Relaxed structures: Ga2SeS

The S and Se atoms of Ga2SeS were arranged in different patterns on the sites that they share. All patterns used one cell of 16 atoms with 8 of these sites, and the atoms and the lattice relaxed.

Ga2SeS (P2/m), relaxed in HSE06+D3 (VASP):
{"group": "P2/m", "cell": {"a": 6.368, "b": 3.682, "c": 8.293, "beta": 104.15}, "sites": [["Ga", "2m", 0.0515, 0, 0.1521], ["Ga", "2n", 0.4554, 0.5, 0.848], ["S", "2n", 0.2554, 0.5, 0.2786], ["Se", "2m", 0.2386, 0, 0.6998]]}

Ga2SeS (P2/m), relaxed in rev-vdW-DF2 (VASP):
{"group": "P2/m", "cell": {"a": 6.412, "b": 3.709, "c": 8.162, "beta": 104.49}, "sites": [["Ga", "2m", 0.0521, 0, 0.1548], ["Ga", "2n", 0.4544, 0.5, 0.8454], ["S", "2n", 0.258, 0.5, 0.2864], ["Se", "2m", 0.2361, 0, 0.6909]]}

Ga2SeS (P2/m), relaxed in r2SCAN+D3(BJ) (VASP):
{"group": "P2/m", "cell": {"a": 6.355, "b": 3.676, "c": 8.15, "beta": 104.29}, "sites": [["Ga", "2m", 0.0512, 0, 0.1536], ["Ga", "2n", 0.4556, 0.5, 0.8465], ["S", "2n", 0.256, 0.5, 0.2831], ["Se", "2m", 0.2382, 0, 0.6951]]}

Ga2SeS (P21/m), relaxed in HSE06+D3 (VASP):
{"group": "P2_1/m", "cell": {"a": 6.38, "b": 3.685, "c": 8.422, "beta": 105.17}, "sites": [["Ga", "2e", 0.204, 0.25, 0.3508], ["Ga", "2e", 0.3078, 0.25, 0.6515], ["S", "2e", 0.4867, 0.25, 0.2214], ["Se", "2e", 0.018, 0.25, 0.7941]]}

Ga2SeS (P21/m), relaxed in rev-vdW-DF2 (VASP):
{"group": "P2_1/m", "cell": {"a": 6.417, "b": 3.707, "c": 8.203, "beta": 105.61}, "sites": [["Ga", "2e", 0.204, 0.25, 0.3467], ["Ga", "2e", 0.3098, 0.25, 0.6563], ["S", "2e", 0.4832, 0.25, 0.2092], ["Se", "2e", 0.021, 0.25, 0.805]]}

Ga2SeS (R3m), R3m order with 50% unlike pairs, relaxed in HSE06+D3 (VASP):
{"group": "R3m", "cell": {"a": 7.363, "c": 24.256}, "sites": [["Ga", "3a", 0, 0, 0.4455], ["Ga", "3a", 0, 0, 0.5463], ["Ga", "9b", 0.1696, 0.3391, 0.7796], ["Ga", "9b", 0.1697, 0.3394, 0.8805], ["S", "3a", 0, 0, 0.2572], ["S", "9b", 0.0003, 0.5002, 0.7368], ["Se", "3a", 0, 0, 0.7319], ["Se", "9b", 0.0002, 0.5001, 0.262]]}

Ga2SeS (R3m), R3m order with 50% unlike pairs, relaxed in rev-vdW-DF2 (VASP):
{"group": "R3m", "cell": {"a": 7.413, "c": 23.67}, "sites": [["Ga", "3a", 0, 0, 0.0526], ["Ga", "3a", 0, 0, 0.9493], ["Ga", "9b", 0.17, 0.3399, 0.2838], ["Ga", "9b", 0.17, 0.3401, 0.3871], ["S", "3a", 0, 0, 0.7662], ["S", "9b", 0.0005, 0.5003, 0.2386], ["Se", "3a", 0, 0, 0.2341], ["Se", "9b", 0.0003, 0.5001, 0.7708]]}

Ga2SeS (R3m), R3m order with 50% unlike pairs, relaxed in r2SCAN+D3(BJ) (VASP):
{"group": "R3m", "cell": {"a": 7.349, "c": 23.663}, "sites": [["Ga", "3a", 0, 0, 0.0525], ["Ga", "3a", 0, 0, 0.9499], ["Ga", "9b", 0.1699, 0.3398, 0.2841], ["Ga", "9b", 0.1699, 0.3399, 0.3866], ["S", "3a", 0, 0, 0.765], ["S", "9b", 0.0002, 0.5001, 0.2399], ["Se", "3a", 0, 0, 0.2355], ["Se", "9b", 0, 0.5, 0.7694]]}

Ga2SeS (R3m), R3m order with 33% unlike pairs, relaxed in HSE06+D3 (VASP):
{"group": "R3m", "cell": {"a": 3.684, "c": 24.121}, "sites": [["Ga", "3a", 0, 0, 0.0517], ["Ga", "3a", 0, 0, 0.9503], ["S", "3a", 0, 0, 0.2413], ["Se", "3a", 0, 0, 0.7675]]}

Ga2SeS (R3m), R3m order with 33% unlike pairs, relaxed in rev-vdW-DF2 (VASP):
{"group": "R3m", "cell": {"a": 3.708, "c": 23.59}, "sites": [["Ga", "3a", 0, 0, 0.0528], ["Ga", "3a", 0, 0, 0.9491], ["S", "3a", 0, 0, 0.2381], ["Se", "3a", 0, 0, 0.7708]]}

Ga2SeS (R3m), R3m order with 33% unlike pairs, relaxed in r2SCAN+D3(BJ) (VASP):
{"group": "R3m", "cell": {"a": 3.675, "c": 23.596}, "sites": [["Ga", "3a", 0, 0, 0.0524], ["Ga", "3a", 0, 0, 0.9496], ["S", "3a", 0, 0, 0.2394], ["Se", "3a", 0, 0, 0.7694]]}
